Tetragonal Cu2CaSiSe4 from first principles

This crystal was derived from Cu2CdSiSe4 (I-42m) by replacing Cd by Ca.

The geometry is from HSE06 (our DFT code, 420 eV cutoff) under symmetry constraints. Single-point runs followed with PBEsol+U+SOC (VASP; U = 3.9 eV on Mn d, U = 7 eV on Cu d) and SCAN (VASP). Values from r2SCAN (our DFT code) follow a separate relaxation.

Computing times, on virtual CPUs of a shared AMD EPYC server
Method | k-points | One run
HSE06 (our DFT code) | 4×4×4 | 1.7 min on 2 CPUs
r2SCAN (our DFT code) | 6×6×6 | 84 s on 1 CPU
PBEsol+U+SOC (VASP) | 6×6×6 | not given
SCAN (VASP) | 6×6×6 | not given
TASK (GPAW) | 6×6×6 | not given
LC-ωPBE (our DFT code) | 3×3×3 | 92 s on 1 CPU
One run is the wall time to compute the 8-atom cell from scratch, at fixed geometry with those k-points, plus any analysis of its bands, orbitals and charges, which differs between methods. Semilocal runs correct the energies, forces and stresses of HSE06 (our DFT code) and LC-ωPBE (our DFT code) for a coarse k-mesh, and a single run's time leaves them out.

A review of the runs doubts the band gap from LC-ωPBE (our DFT code), as the k-points may have missed a band edge, or a crossing of bands.

Tetragonal, I-42m (No. 121), with a = 6.172 Å, c = 9.870 Å
Si 2b (0, 0, 1/2)
Cu 4d (0, 1/2, 1/4)
Se 8i (0.291, 0.291, 0.137)
Ca 2a (0, 0, 0)

Ca has 4 Se at 2.88 Å; Cu has 4 Se at 2.47 Å; Si has 4 Se at 2.28 Å.

Property | Method and value
Band gap (eV) | HSE06 gives 2.30, r2SCAN gives 1.54, PBEsol+U+SOC gives 1.61, SCAN gives 1.42
Formation energy (eV/atom) | HSE06 gives −0.841, r2SCAN gives −0.797
Volume per atom (Å³) | HSE06 gives 23.49, r2SCAN gives 23.09
Harmonic-mean electron mass (m_e) | r2SCAN gives 0.183, PBEsol+U+SOC gives 0.173
Harmonic-mean hole mass (m_e) | r2SCAN gives 0.73, PBEsol+U+SOC gives 0.64
Highest TO phonon at Γ (cm⁻¹) | HSE06 gives 424, r2SCAN gives 411

In HSE06 the gap is indirect. LC-ωPBE typically makes a semiconductor's gap 4.5 eV too wide. The hybrid LC-ωPBE in our DFT code disagrees on the band gap, giving 7.28 eV. The machine-learned potential PET-OMat-S+D3(BJ) has no result, as it relaxes the crystal to another structure.

At 0 K, HSE06 finds no imaginary vibration at the zone centre.